Relaxed structures: RbKSc2As2O

In RbKSc2As2O, every As atom was replaced by P or Sb. Each began in the structure of RbKSc2As2O, and the atoms and the lattice relaxed within its symmetry.

RbKSc2As2O (I4mm), relaxed in r2SCAN (VASP):
{"group": "I4mm", "cell": {"a": 4.382, "c": 17.53}, "sites": [["As", "2a", 0, 0, 0.2119], ["As", "2a", 0, 0, 0.4171], ["K", "2a", 0, 0, 0.6429], ["O", "2a", 0, 0, 0.814], ["Rb", "2a", 0, 0, 0.9999], ["Sc", "4b", 0, 0.5, 0.3152]]}

RbKSc2As2O (I4mm), relaxed in PBEsol (GPAW):
{"group": "I4mm", "cell": {"a": 4.333, "c": 17.42}, "sites": [["As", "2a", 0, 0, 0.2117], ["As", "2a", 0, 0, 0.4174], ["K", "2a", 0, 0, 0.6436], ["O", "2a", 0, 0, 0.8141], ["Rb", "2a", 0, 0, 0.9991], ["Sc", "4b", 0, 0.5, 0.3152]]}

RbKSc2As2O (I4mm), relaxed in BEEF-vdW (VASP):
{"group": "I4mm", "cell": {"a": 4.413, "c": 17.865}, "sites": [["As", "2a", 0, 0, 0.2131], ["As", "2a", 0, 0, 0.4158], ["K", "2a", 0, 0, 0.6437], ["O", "2a", 0, 0, 0.8142], ["Rb", "2a", 0, 0, 0.9989], ["Sc", "4b", 0, 0.5, 0.3152]]}

RbKSc2P2O (I4mm), relaxed in PBEsol (GPAW):
{"group": "I4mm", "cell": {"a": 4.283, "c": 16.958}, "sites": [["K", "2a", 0, 0, 0.6425], ["O", "2a", 0, 0, 0.8143], ["P", "2a", 0, 0, 0.214], ["P", "2a", 0, 0, 0.4154], ["Rb", "2a", 0, 0, 0.9994], ["Sc", "4b", 0, 0.5, 0.3153]]}

RbKSc2P2O (I4mm), relaxed in BEEF-vdW (VASP):
{"group": "I4mm", "cell": {"a": 4.351, "c": 17.346}, "sites": [["K", "2a", 0, 0, 0.6426], ["O", "2a", 0, 0, 0.8144], ["P", "2a", 0, 0, 0.2155], ["P", "2a", 0, 0, 0.4138], ["Rb", "2a", 0, 0, 0.9993], ["Sc", "4b", 0, 0.5, 0.3153]]}

RbKSc2Sb2O (I4mm), unstable to distortion according to a learned potential, relaxed in PBEsol (GPAW):
{"group": "I4mm", "cell": {"a": 4.451, "c": 18.609}, "sites": [["K", "2a", 0, 0, 0.6439], ["O", "2a", 0, 0, 0.8135], ["Rb", "2a", 0, 0, 0.0007], ["Sb", "2a", 0, 0, 0.208], ["Sb", "2a", 0, 0, 0.4205], ["Sc", "4b", 0, 0.5, 0.3148]]}

RbKSc2Sb2O (I4mm), unstable to distortion according to a learned potential, relaxed in BEEF-vdW (VASP):
{"group": "I4mm", "cell": {"a": 4.55, "c": 19.013}, "sites": [["K", "2a", 0, 0, 0.6438], ["O", "2a", 0, 0, 0.8136], ["Rb", "2a", 0, 0, 0.0005], ["Sb", "2a", 0, 0, 0.2091], ["Sb", "2a", 0, 0, 0.4195], ["Sc", "4b", 0, 0.5, 0.3149]]}

RbKSc2P2O (I4mm), held on the lattice of RbKSc2As2O, relaxed in r2SCAN (VASP):
{"group": "I4mm", "cell": {"a": 4.382, "c": 17.526}, "sites": [["K", "2a", 0, 0, 0.6467], ["O", "2a", 0, 0, 0.8141], ["P", "2a", 0, 0, 0.2165], ["P", "2a", 0, 0, 0.4119], ["Rb", "2a", 0, 0, 0.9968], ["Sc", "4b", 0, 0.5, 0.3151]]}

RbKSc2P2O (I4mm), held on the lattice of RbKSc2As2O, relaxed in PBEsol (GPAW):
{"group": "I4mm", "cell": {"a": 4.334, "c": 17.41}, "sites": [["K", "2a", 0, 0, 0.6476], ["O", "2a", 0, 0, 0.8142], ["P", "2a", 0, 0, 0.2166], ["P", "2a", 0, 0, 0.4118], ["Rb", "2a", 0, 0, 0.9956], ["Sc", "4b", 0, 0.5, 0.3152]]}

RbKSc2P2O (I4mm), held on the lattice of RbKSc2As2O, relaxed in BEEF-vdW (VASP):
{"group": "I4mm", "cell": {"a": 4.414, "c": 17.86}, "sites": [["K", "2a", 0, 0, 0.6478], ["O", "2a", 0, 0, 0.8143], ["P", "2a", 0, 0, 0.2184], ["P", "2a", 0, 0, 0.4098], ["Rb", "2a", 0, 0, 0.9954], ["Sc", "4b", 0, 0.5, 0.3152]]}
